Monoclinic NpCuTe2 from first principles

NpCuTe2 was derived from NpCuSe2 (P21/c) by replacing Se by Te.

VASP relaxed the cell in PBEsol, with PBE PAW potentials (Cu, Te, Np), a 500 eV cutoff, Gaussian smearing of 0.02 eV. That geometry also served for LDA+SOC (VASP).

Computing times, on virtual CPUs of a shared AMD EPYC server
Method | k-points | One run
PBEsol (VASP) | 5×5×5 | not given
LDA+SOC (VASP) | 5×5×5 | not given
HSE06 (our DFT code) | 5×5×5 | 73 min on 16 CPUs
One run is the wall time to compute the 16-atom cell from scratch, at fixed geometry with those k-points, plus any analysis of its bands, orbitals and charges, which differs between methods.

In compounds of U, Np and Pu the orbital moment opposes the spin and is usually the larger, so a spin moment doesn't compare with a measured moment. Several 5f metals to which DFT gives moments, such as δ-Pu and UAl2, really have no magnetic order. Spin-orbit coupling is strong in a 5f shell, and a method leaves it out unless its name or settings say otherwise. PBEsol: Without a Hubbard U, the 5f levels lie too near the Fermi level, and PBEsol's volumes for magnetic 5f compounds are typically 4 to 5% below the measured ones. LDA+SOC: Without a Hubbard U, the 5f levels lie too near the Fermi level. Bulk NpCuTe2 was computed with parallel spins. At its relaxed geometry under PBEsol, the lower of two antiparallel starts ends about 110 meV per magnetic atom higher, and no other order was tried.

Method | Formation energy (eV/atom) | Spin moment per atom (μB) | Volume per atom (Å³)
PBEsol | −0.286 | 1.00 | 23.59
LDA+SOC | n/a | 0.90 | n/a

It has no band gap in PBEsol, and the states at the Fermi level are mainly Np f. The machine-learned potential PET-OMat-S disagrees on the volume per atom, giving 26.41 Å³. OFR2 in the program VASP has no result, as it failed a test of convergence. The hybrid HSE06 in the program VASP has no result, as it failed a test of convergence.

At 0 K, the machine-learned potential PET-OMat-S finds no imaginary vibration at the zone centre.

data_NpCuTe2
_symmetry_space_group_name_H-M 'P21/c'
_symmetry_Int_Tables_number 14
_cell_length_a 6.414
_cell_length_b 7.813
_cell_length_c 7.555
_cell_angle_alpha 90
_cell_angle_beta 94.61
_cell_angle_gamma 90
loop_
_atom_site_label
_atom_site_fract_x
_atom_site_fract_y
_atom_site_fract_z
Cu1 0.0145 0.3395 0.0436
Te1 0.4024 0.2967 0.003
Te2 0.1403 0.5945 0.2807
Np1 0.6805 0.4574 0.3177